Computed properties of Li3Mg3Ag2 (Amm2)

The starting structure is that of Li3Ag (P6_3/mmc), with half of the Li replaced by Mg in one ordered arrangement.

We optimised the atoms and lattice with plane-wave PBEsol in VASP, keeping the symmetry. For comparison we relaxed it with the machine-learned potential PET-OMat-S.

Computing times, on virtual CPUs of a shared server
Method | k-points | One run
PBEsol (VASP) | 8×8×8 | 3.9 min on 1 CPU
r2SCAN (VASP) | 8×8×8 | 9.5 min on 2 CPUs
PET-OMat-S | n/a | under 1 s on 1 CPU
One run is the wall time to compute the 8-atom cell from scratch, at fixed geometry with those k-points, plus any analysis of its bands, orbitals and charges, which differs between methods.

The density of states is a broadened average over interpolated bands, and can be 20% or more from the value at the Fermi level itself. The k-mesh alone can make changes of about 3% in the density of states, so its trend here is hardly resolved.

The crystal is orthorhombic (Amm2). Its primitive cell in JSON:
{"lattice_angstrom": [[-4.8077, 0.0, 0.0], [0.0, -2.9487, 5.0835], [0.0, 2.9487, 5.0835]], "species": ["Li", "Li", "Li", "Mg", "Mg", "Mg", "Ag", "Ag"], "fractional": [[0.5, 0.8325, 0.3376], [0.5, 0.3376, 0.8325], [0.0, 0.172, 0.172], [0.5, 0.8213, 0.8213], [0.0, 0.1728, 0.6603], [0.0, 0.6603, 0.1728], [0.0, 0.6651, 0.6651], [0.5, 0.3384, 0.3384]]}

Formation energy (eV/atom): PBEsol gives −0.150, PET-OMat-S gives −0.167
Volume per atom (Å³): PBEsol gives 18.02, PET-OMat-S gives 18.61
Bulk modulus (GPa): PET-OMat-S gives 34
Density of states at E_F (states/eV per atom): PBEsol gives 0.35

It has no band gap in PBEsol.

At 0 K, PET-OMat-S finds no imaginary vibration in a supercell of 64 atoms.